Relaxed structures: Ag7In2Ga2Sn

In Ag7In2Ga2Sn, one Ag atom in 14 (next to 8 Ag and 4 Sn) was replaced by Cd or Pt. All runs used one cell of 24 atoms, in which the atoms and the lattice relaxed.

Ag7In2Ga2Sn (Cmmm), relaxed in r2SCAN:
{"group": "Cmmm", "cell": {"a": 5.791, "b": 6.232, "c": 12.931}, "sites": [["Ag", "2a", 0, 0, 0], ["Ag", "4h", 0.2407, 0.5, 0.5], ["Ag", "8m", 0.25, 0.25, 0.1639], ["Ga", "4l", 0, 0.5, 0.3168], ["In", "4k", 0, 0, 0.3179], ["Sn", "2b", 0, 0.5, 0]]}

Ag7In2Ga2Sn (Cmmm), relaxed in PBEsol:
{"group": "Cmmm", "cell": {"a": 5.758, "b": 6.12, "c": 12.813}, "sites": [["Ag", "2a", 0, 0, 0], ["Ag", "4h", 0.2403, 0.5, 0.5], ["Ag", "8m", 0.25, 0.25, 0.1634], ["Ga", "4l", 0, 0.5, 0.3169], ["In", "4k", 0, 0, 0.3183], ["Sn", "2b", 0, 0.5, 0]]}

Ag7In2Ga2Sn (Cmmm), relaxed in HSE06:
{"group": "Cmmm", "cell": {"a": 5.823, "b": 6.264, "c": 13.025}, "sites": [["Ag", "2a", 0, 0, 0], ["Ag", "4h", 0.2416, 0.5, 0.5], ["Ag", "8m", 0.25, 0.25, 0.1632], ["Ga", "4l", 0, 0.5, 0.3171], ["In", "4k", 0, 0, 0.3174], ["Sn", "2b", 0, 0.5, 0]]}

Ag7In2Ga2Sn (Cmmm), relaxed in HSE12s:
{"group": "Cmmm", "cell": {"a": 5.833, "b": 6.252, "c": 13.1}, "sites": [["Ag", "2a", 0, 0, 0], ["Ag", "4h", 0.2421, 0.5, 0.5], ["Ag", "8m", 0.25, 0.25, 0.1628], ["Ga", "4l", 0, 0.5, 0.3175], ["In", "4k", 0, 0, 0.3175], ["Sn", "2b", 0, 0.5, 0]]}

Cd substituting for Ag (next to 8 Ag and 4 Sn) in Ag7In2Ga2Sn (Cmmm), 1 in 14, relaxed in r2SCAN:
{"group": "Immm", "cell": {"a": 5.815, "b": 6.215, "c": 26.083}, "sites": [["Ag", "2c", 0, 0, 0.5], ["Ag", "8m", 0.2403, 0.5, 0.2505], ["Ag", "16o", 0.2489, 0.2474, 0.4172], ["Cd", "2a", 0, 0, 0], ["Ga", "4j", 0, 0.5, 0.1593], ["Ga", "4j", 0, 0.5, 0.3414], ["In", "4i", 0, 0, 0.1591], ["In", "4i", 0, 0, 0.3397], ["Sn", "2b", 0, 0.5, 0.5], ["Sn", "2d", 0, 0.5, 0]]}

Cd substituting for Ag (next to 8 Ag and 4 Sn) in Ag7In2Ga2Sn (Cmmm), 1 in 14, relaxed in PBEsol:
{"group": "Immm", "cell": {"a": 5.792, "b": 6.113, "c": 25.76}, "sites": [["Ag", "2c", 0, 0, 0.5], ["Ag", "8m", 0.2395, 0.5, 0.2506], ["Ag", "16o", 0.2487, 0.2472, 0.4176], ["Cd", "2a", 0, 0, 0], ["Ga", "4j", 0, 0.5, 0.1594], ["Ga", "4j", 0, 0.5, 0.3416], ["In", "4i", 0, 0, 0.159], ["In", "4i", 0, 0, 0.3394], ["Sn", "2b", 0, 0.5, 0.5], ["Sn", "2d", 0, 0.5, 0]]}

Cd substituting for Ag (next to 8 Ag and 4 Sn) in Ag7In2Ga2Sn (Cmmm), 1 in 14, relaxed in HSE06:
{"group": "Immm", "cell": {"a": 5.847, "b": 6.245, "c": 26.282}, "sites": [["Ag", "2c", 0, 0, 0.5], ["Ag", "8m", 0.2414, 0.5, 0.2504], ["Ag", "16o", 0.2489, 0.2476, 0.4177], ["Cd", "2a", 0, 0, 0], ["Ga", "4j", 0, 0.5, 0.1593], ["Ga", "4j", 0, 0.5, 0.3411], ["In", "4i", 0, 0, 0.1589], ["In", "4i", 0, 0, 0.3401], ["Sn", "2b", 0, 0.5, 0.5], ["Sn", "2d", 0, 0.5, 0]]}

Cd substituting for Ag (next to 8 Ag and 4 Sn) in Ag7In2Ga2Sn (Cmmm), 1 in 14, relaxed in HSE12s:
{"group": "Immm", "cell": {"a": 5.858, "b": 6.241, "c": 26.409}, "sites": [["Ag", "2c", 0, 0, 0.5], ["Ag", "8m", 0.2418, 0.5, 0.2503], ["Ag", "16o", 0.2489, 0.2477, 0.4179], ["Cd", "2a", 0, 0, 0], ["Ga", "4j", 0, 0.5, 0.1595], ["Ga", "4j", 0, 0.5, 0.3409], ["In", "4i", 0, 0, 0.1589], ["In", "4i", 0, 0, 0.3402], ["Sn", "2b", 0, 0.5, 0.5], ["Sn", "2d", 0, 0.5, 0]]}

Pt substituting for Ag (next to 8 Ag and 4 Sn) in Ag7In2Ga2Sn (Cmmm), 1 in 14, relaxed in r2SCAN:
{"group": "Immm", "cell": {"a": 5.735, "b": 6.17, "c": 26.008}, "sites": [["Ag", "2c", 0, 0, 0.5], ["Ag", "8m", 0.2418, 0.5, 0.2483], ["Ag", "16o", 0.248, 0.2458, 0.0815], ["Ga", "4j", 0, 0.5, 0.1575], ["Ga", "4j", 0, 0.5, 0.3401], ["In", "4i", 0, 0, 0.1608], ["In", "4i", 0, 0, 0.3432], ["Pt", "2a", 0, 0, 0], ["Sn", "2b", 0, 0.5, 0.5], ["Sn", "2d", 0, 0.5, 0]]}

Pt substituting for Ag (next to 8 Ag and 4 Sn) in Ag7In2Ga2Sn (Cmmm), 1 in 14, relaxed in PBEsol:
{"group": "Immm", "cell": {"a": 5.706, "b": 6.074, "c": 25.729}, "sites": [["Ag", "2c", 0, 0, 0.5], ["Ag", "8m", 0.2414, 0.5, 0.2482], ["Ag", "16o", 0.2481, 0.2461, 0.0814], ["Ga", "4j", 0, 0.5, 0.1574], ["Ga", "4j", 0, 0.5, 0.34], ["In", "4i", 0, 0, 0.1609], ["In", "4i", 0, 0, 0.3431], ["Pt", "2a", 0, 0, 0], ["Sn", "2b", 0, 0.5, 0.5], ["Sn", "2d", 0, 0.5, 0]]}

Pt substituting for Ag (next to 8 Ag and 4 Sn) in Ag7In2Ga2Sn (Cmmm), 1 in 14, relaxed in HSE06:
{"group": "Immm", "cell": {"a": 5.759, "b": 6.204, "c": 26.156}, "sites": [["Ag", "2c", 0, 0, 0.5], ["Ag", "8m", 0.2425, 0.5, 0.2479], ["Ag", "16o", 0.2476, 0.2449, 0.081], ["Ga", "4j", 0, 0.5, 0.1572], ["Ga", "4j", 0, 0.5, 0.3398], ["In", "4i", 0, 0, 0.1609], ["In", "4i", 0, 0, 0.3439], ["Pt", "2a", 0, 0, 0], ["Sn", "2b", 0, 0.5, 0.5], ["Sn", "2d", 0, 0.5, 0]]}

Pt substituting for Ag (next to 8 Ag and 4 Sn) in Ag7In2Ga2Sn (Cmmm), 1 in 14, relaxed in HSE12s:
{"group": "Immm", "cell": {"a": 5.764, "b": 6.191, "c": 26.31}, "sites": [["Ag", "2c", 0, 0, 0.5], ["Ag", "8m", 0.243, 0.5, 0.248], ["Ag", "16o", 0.2475, 0.245, 0.0808], ["Ga", "4j", 0, 0.5, 0.1574], ["Ga", "4j", 0, 0.5, 0.3397], ["In", "4i", 0, 0, 0.1609], ["In", "4i", 0, 0, 0.3438], ["Pt", "2a", 0, 0, 0], ["Sn", "2b", 0, 0.5, 0.5], ["Sn", "2d", 0, 0.5, 0]]}
